Relaxed structures: Ag2Rh5

A uniaxial stress strained Ag2Rh5 along [001]. Positive strain is tensile. The atoms and the rest of the lattice relaxed, so that the only stress is the imposed one.

Ag2Rh5 (I4/mmm), relaxed in r2SCAN+D3(BJ)-ATM:
{"group": "I4/mmm", "cell": {"a": 2.714, "c": 27.68}, "sites": [["Ag", "4e", 0, 0, 0.2898], ["Rh", "2a", 0, 0, 0], ["Rh", "4e", 0, 0, 0.1338], ["Rh", "4e", 0, 0, 0.4314]]}

Ag2Rh5 (I4/mmm), +1% uniaxial strain along [001], relaxed in r2SCAN:
{"group": "I4/mmm", "cell": {"a": 2.712, "c": 28.055}, "sites": [["Ag", "4e", 0, 0, 0.2902], ["Rh", "2a", 0, 0, 0], ["Rh", "4e", 0, 0, 0.1331], ["Rh", "4e", 0, 0, 0.4317]]}

Ag2Rh5 (I4/mmm), +1% uniaxial strain along [001], relaxed in PBEsol:
{"group": "I4/mmm", "cell": {"a": 2.695, "c": 27.8}, "sites": [["Ag", "4e", 0, 0, 0.2897], ["Rh", "2a", 0, 0, 0], ["Rh", "4e", 0, 0, 0.1339], ["Rh", "4e", 0, 0, 0.4314]]}

Ag2Rh5 (I4/mmm), +1% uniaxial strain along [001], relaxed in r2SCAN+D3(BJ)-ATM:
{"group": "I4/mmm", "cell": {"a": 2.706, "c": 27.956}, "sites": [["Ag", "4e", 0, 0, 0.29], ["Rh", "2a", 0, 0, 0], ["Rh", "4e", 0, 0, 0.1334], ["Rh", "4e", 0, 0, 0.4316]]}

Ag2Rh5 (I4/mmm), +2% uniaxial strain along [001], relaxed in r2SCAN:
{"group": "I4/mmm", "cell": {"a": 2.705, "c": 28.332}, "sites": [["Ag", "4e", 0, 0, 0.2904], ["Rh", "2a", 0, 0, 0], ["Rh", "4e", 0, 0, 0.1327], ["Rh", "4e", 0, 0, 0.432]]}

Ag2Rh5 (I4/mmm), +2% uniaxial strain along [001], relaxed in PBEsol:
{"group": "I4/mmm", "cell": {"a": 2.687, "c": 28.075}, "sites": [["Ag", "4e", 0, 0, 0.2899], ["Rh", "2a", 0, 0, 0], ["Rh", "4e", 0, 0, 0.1335], ["Rh", "4e", 0, 0, 0.4316]]}

Ag2Rh5 (I4/mmm), +2% uniaxial strain along [001], relaxed in r2SCAN+D3(BJ)-ATM:
{"group": "I4/mmm", "cell": {"a": 2.698, "c": 28.233}, "sites": [["Ag", "4e", 0, 0, 0.2902], ["Rh", "2a", 0, 0, 0], ["Rh", "4e", 0, 0, 0.133], ["Rh", "4e", 0, 0, 0.4319]]}

Ag2Rh5 (I4/mmm), +3% uniaxial strain along [001], relaxed in r2SCAN:
{"group": "I4/mmm", "cell": {"a": 2.698, "c": 28.61}, "sites": [["Ag", "4e", 0, 0, 0.2907], ["Rh", "2a", 0, 0, 0], ["Rh", "4e", 0, 0, 0.1323], ["Rh", "4e", 0, 0, 0.4322]]}

Ag2Rh5 (I4/mmm), +3% uniaxial strain along [001], relaxed in PBEsol:
{"group": "I4/mmm", "cell": {"a": 2.68, "c": 28.351}, "sites": [["Ag", "4e", 0, 0, 0.2902], ["Rh", "2a", 0, 0, 0], ["Rh", "4e", 0, 0, 0.1331], ["Rh", "4e", 0, 0, 0.4319]]}

Ag2Rh5 (I4/mmm), +3% uniaxial strain along [001], relaxed in r2SCAN+D3(BJ)-ATM:
{"group": "I4/mmm", "cell": {"a": 2.691, "c": 28.51}, "sites": [["Ag", "4e", 0, 0, 0.2905], ["Rh", "2a", 0, 0, 0], ["Rh", "4e", 0, 0, 0.1326], ["Rh", "4e", 0, 0, 0.4321]]}

Ag2Rh5 (I4/mmm), +3% uniaxial strain along [001], relaxed in HSE06:
{"group": "I4/mmm", "cell": {"a": 2.691, "c": 28.597}, "sites": [["Ag", "4e", 0, 0, 0.2916], ["Rh", "2a", 0, 0, 0], ["Rh", "4e", 0, 0, 0.131], ["Rh", "4e", 0, 0, 0.4325]]}

Ag2Rh5 (I4/mmm), +3% uniaxial strain along [001], other dimensions held, relaxed in r2SCAN:
{"group": "I4/mmm", "cell": {"a": 2.72, "c": 28.61}, "sites": [["Ag", "4e", 0, 0, 0.2911], ["Rh", "2a", 0, 0, 0], ["Rh", "4e", 0, 0, 0.1318], ["Rh", "4e", 0, 0, 0.4323]]}

Ag2Rh5 (I4/mmm), +3% uniaxial strain along [001], other dimensions held, relaxed in PBEsol:
{"group": "I4/mmm", "cell": {"a": 2.703, "c": 28.351}, "sites": [["Ag", "4e", 0, 0, 0.2905], ["Rh", "2a", 0, 0, 0], ["Rh", "4e", 0, 0, 0.1327], ["Rh", "4e", 0, 0, 0.432]]}

Ag2Rh5 (I4/mmm), +3% uniaxial strain along [001], other dimensions held, relaxed in r2SCAN+D3(BJ)-ATM:
{"group": "I4/mmm", "cell": {"a": 2.714, "c": 28.51}, "sites": [["Ag", "4e", 0, 0, 0.2908], ["Rh", "2a", 0, 0, 0], ["Rh", "4e", 0, 0, 0.1321], ["Rh", "4e", 0, 0, 0.4322]]}
